Relaxed structures: BN

One point defect at a time was put into BN: B vacancy (site 2 of 2); N vacancy (site 1 of 2); B interstitial. The perfect cell has 48 atoms. Its lattice was held, and the atoms relaxed.

A neutral B vacancy (site 2 of 2) in BN (P-6m2), 48-atom cell, spin-polarized, relaxed in rVV10:
{"group": "R32", "cell": {"a": 8.717, "c": 19.884}, "sites": [["B", "6c", 0, 0, 0.3333], ["B", "9d", 0, 0.4995, 0], ["B", "9e", 0, 0.3334, 0.5], ["B", "9e", 0, 0.8333, 0.5], ["B", "18f", 0.0001, 0.8335, 0.8337], ["B", "18f", 0.0011, 0.5014, 0.6667], ["N", "3b", 0, 0, 0.5], ["N", "6c", 0, 0, 0.1668], ["N", "9d", 0, 0.1752, 0], ["N", "9d", 0, 0.6655, 0], ["N", "9e", 0, 0.5001, 0.5], ["N", "18f", 0, 0.5, 0.1667], ["N", "18f", 0.0002, 0.1664, 0.3333]]}

A neutral N vacancy (site 1 of 2) in BN (P-6m2), 48-atom cell, spin-polarized, relaxed in rVV10:
{"group": "R32", "cell": {"a": 8.717, "c": 19.884}, "sites": [["B", "3a", 0, 0, 0], ["B", "6c", 0, 0, 0.3337], ["B", "9d", 0, 0.4999, 0], ["B", "9e", 0, 0.3346, 0.5], ["B", "9e", 0, 0.8441, 0.5], ["B", "18f", 0.0001, 0.5, 0.3334], ["B", "18f", 0.0028, 0.8327, 0.1667], ["N", "6c", 0, 0, 0.1666], ["N", "9d", 0, 0.1666, 0], ["N", "9d", 0, 0.6666, 0], ["N", "9e", 0, 0.502, 0.5], ["N", "18f", 0, 0.1668, 0.6669], ["N", "18f", 0.0066, 0.5018, 0.1667]]}

A neutral B interstitial in BN (P-6m2), 48-atom cell, spin-polarized, relaxed in rVV10:
49
Lattice="5.0325 0 6.6281 -2.5163 4.3583 6.6281 -2.5163 -4.3583 6.6281" pbc="T T T"
B -0.403 1.401 3.221
N -0.392 -1.497 3.327
B 0.864 -0.773 3.316
N 0.862 0.676 3.266
N -2.135 -2.86 6.691
B -0.889 -2.129 6.722
N 1.637 -0.677 6.74
B -2.141 0.047 6.738
B 2.912 0.048 6.745
B -0.872 2.211 6.748
N -0.892 -0.687 6.805
B 0.364 0.046 6.814
N -2.141 1.5 6.75
N 0.348 1.475 6.836
N -2.938 -1.512 9.782
B 3.39 -0.771 9.949
N -1.658 0.697 9.949
N 3.379 0.675 9.906
B -2.912 1.414 9.944
B 2.127 1.411 9.91
N 2.115 2.859 9.887
N 0.866 -3.684 10.013
B -0.395 -2.986 10.044
B 2.127 -2.958 9.987
N 2.133 -1.501 9.979
B -1.713 -0.758 10.048
B 0.913 -0.744 9.987
N 0.871 0.686 9.974
B -0.4 1.41 9.957
N -0.395 2.859 9.973
B 0.862 3.578 9.961
N -0.365 -1.481 10.097
B -0.974 -1.455 11.563
B -0.91 -2.281 12.934
N -0.853 -0.607 12.905
B -2.15 0.076 13.161
B 0.415 0.085 13.178
N 0.4 -2.88 13.339
B 1.627 -2.144 13.313
N -3.378 -0.68 13.263
N 1.635 -0.675 13.257
B -4.641 0.047 13.318
N -2.14 1.511 13.294
N 0.387 1.519 13.302
B -0.877 2.243 13.308
B 1.649 2.235 13.354
N 1.653 3.679 13.369
B 0.854 -0.777 16.487
N 0.863 0.678 16.567
